Relaxed structures: Cs4Te3Se

In Cs4Te3Se, every Cs atom was replaced by K or Rb. Each began in the structure of Cs4Te3Se, and the atoms and the lattice relaxed within its symmetry.

Cs4Te3Se (Pm), relaxed in r2SCAN (VASP):
{"group": "Pm", "cell": {"a": 6.192, "b": 4.984, "c": 11.551, "beta": 90.8}, "sites": [["Cs", "1a", 0.1739, 0, 0.1456], ["Cs", "1a", 0.3258, 0, 0.6274], ["Cs", "1a", 0.6834, 0, 0.3625], ["Cs", "1a", 0.8351, 0, 0.8613], ["Se", "1b", 0.1128, 0.5, 0.4115], ["Te", "1b", 0.3633, 0.5, 0.9028], ["Te", "1b", 0.6414, 0.5, 0.0968], ["Te", "1b", 0.8642, 0.5, 0.5921]]}

Cs4Te3Se (Pm), relaxed in PBEsol (GPAW):
{"group": "Pm", "cell": {"a": 6.021, "b": 4.892, "c": 11.24, "beta": 90.91}, "sites": [["Cs", "1a", 0.1742, 0, 0.1449], ["Cs", "1a", 0.3267, 0, 0.6276], ["Cs", "1a", 0.6817, 0, 0.3631], ["Cs", "1a", 0.8359, 0, 0.8618], ["Se", "1b", 0.1131, 0.5, 0.4094], ["Te", "1b", 0.3613, 0.5, 0.8995], ["Te", "1b", 0.6451, 0.5, 0.0982], ["Te", "1b", 0.8621, 0.5, 0.5955]]}

Cs4Te3Se (Pm), relaxed in revTPSS (VASP):
{"group": "Pm", "cell": {"a": 6.181, "b": 4.964, "c": 11.525, "beta": 90.92}, "sites": [["Cs", "1a", 0.1772, 0, 0.1437], ["Cs", "1a", 0.3231, 0, 0.627], ["Cs", "1a", 0.6872, 0, 0.3632], ["Cs", "1a", 0.8325, 0, 0.8617], ["Se", "1b", 0.1115, 0.5, 0.4123], ["Te", "1b", 0.3628, 0.5, 0.9024], ["Te", "1b", 0.6437, 0.5, 0.0963], ["Te", "1b", 0.8621, 0.5, 0.5935]]}

K4Te3Se (Pm), relaxed in PBEsol (GPAW):
{"group": "Pm", "cell": {"a": 5.43, "b": 4.64, "c": 10.317, "beta": 90.36}, "sites": [["K", "1a", 0.1916, 0, 0.143], ["K", "1a", 0.3029, 0, 0.6189], ["K", "1a", 0.6844, 0, 0.3683], ["K", "1a", 0.8406, 0, 0.8677], ["Se", "1b", 0.1114, 0.5, 0.3981], ["Te", "1b", 0.3697, 0.5, 0.8845], ["Te", "1b", 0.6741, 0.5, 0.1107], ["Te", "1b", 0.8253, 0.5, 0.6088]]}

Rb4Te3Se (Pm), relaxed in PBEsol (GPAW):
{"group": "Pm", "cell": {"a": 5.715, "b": 4.769, "c": 10.742, "beta": 90.74}, "sites": [["Rb", "1a", 0.1793, 0, 0.1436], ["Rb", "1a", 0.3193, 0, 0.6234], ["Rb", "1a", 0.6831, 0, 0.3658], ["Rb", "1a", 0.8366, 0, 0.8651], ["Se", "1b", 0.1152, 0.5, 0.4037], ["Te", "1b", 0.3621, 0.5, 0.8912], ["Te", "1b", 0.6549, 0.5, 0.1049], ["Te", "1b", 0.8495, 0.5, 0.6023]]}

Rb4Te3Se (Pm), relaxed in revTPSS (VASP):
{"group": "Pm", "cell": {"a": 5.879, "b": 4.825, "c": 10.997, "beta": 90.81}, "sites": [["Rb", "1a", 0.18, 0, 0.1429], ["Rb", "1a", 0.3184, 0, 0.6238], ["Rb", "1a", 0.6889, 0, 0.3654], ["Rb", "1a", 0.8321, 0, 0.8644], ["Se", "1b", 0.116, 0.5, 0.4066], ["Te", "1b", 0.3607, 0.5, 0.8949], ["Te", "1b", 0.6508, 0.5, 0.1027], ["Te", "1b", 0.8531, 0.5, 0.5993]]}

Rb4Te3Se (Pm), held on the lattice of Cs4Te3Se, relaxed in r2SCAN (VASP):
{"group": "Pm", "cell": {"a": 6.193, "b": 4.984, "c": 11.548, "beta": 90.81}, "sites": [["Rb", "1a", 0.198, 0, 0.134], ["Rb", "1a", 0.3014, 0, 0.6189], ["Rb", "1a", 0.7158, 0, 0.3667], ["Rb", "1a", 0.8157, 0, 0.8643], ["Se", "1b", 0.1046, 0.5, 0.417], ["Te", "1b", 0.3678, 0.5, 0.9023], ["Te", "1b", 0.6476, 0.5, 0.0993], ["Te", "1b", 0.8491, 0.5, 0.5974]]}

Rb4Te3Se (Pm), held on the lattice of Cs4Te3Se, relaxed in PBEsol (GPAW):
{"group": "Pm", "cell": {"a": 6.022, "b": 4.892, "c": 11.239, "beta": 90.92}, "sites": [["Rb", "1a", 0.1958, 0, 0.1349], ["Rb", "1a", 0.3045, 0, 0.6209], ["Rb", "1a", 0.7087, 0, 0.3668], ["Rb", "1a", 0.8214, 0, 0.8639], ["Se", "1b", 0.1035, 0.5, 0.4145], ["Te", "1b", 0.3678, 0.5, 0.8974], ["Te", "1b", 0.652, 0.5, 0.1003], ["Te", "1b", 0.8462, 0.5, 0.6013]]}
